Computed properties of GeGa2Se4 (R-3m)

GeGa2Se4 was modelled from GeGa2Te4 (R-3m; itself made from GeBi2Te4 by substitution) by replacing Te by Se.

VASP relaxed the cell in rev-vdW-DF2, with PBE PAW potentials (Ga_d, Ge_d, Se), a 500 eV cutoff, Gaussian smearing of 0.1 eV.

Computing times, on virtual CPUs of a shared server
Method | k-points | One run
rev-vdW-DF2 (VASP) | 12×12×12 | 3.2 min on 6 CPUs
r2SCAN+rVV10 (VASP) | 12×12×12 | 7.3 min on 8 CPUs
One run is the wall time to compute the 7-atom cell from scratch, at fixed geometry with those k-points, plus any analysis of its bands, orbitals and charges, which differs between methods.

A machine-learned potential finds that this structure, once disturbed, distorts and gains at least 31 meV per atom. The density of states is a broadened average over interpolated bands, and can be 20% or more from the value at the Fermi level itself.

The crystal is trigonal, R-3m (No. 166, hexagonal axes), with a = 3.802 Å, c = 37.225 Å. Its sites are Ga 6c (0, 0, 0.4258); Ge 3a (0, 0, 0); Se 6c (0, 0, 0.1256), 6c (0, 0, 0.2890).

Property | rev-vdW-DF2
Formation energy (eV/atom) | −0.383
Volume per atom (Å³) | 22.19
Density of states at E_F (states/eV per atom) | 0.20

It has no band gap in rev-vdW-DF2.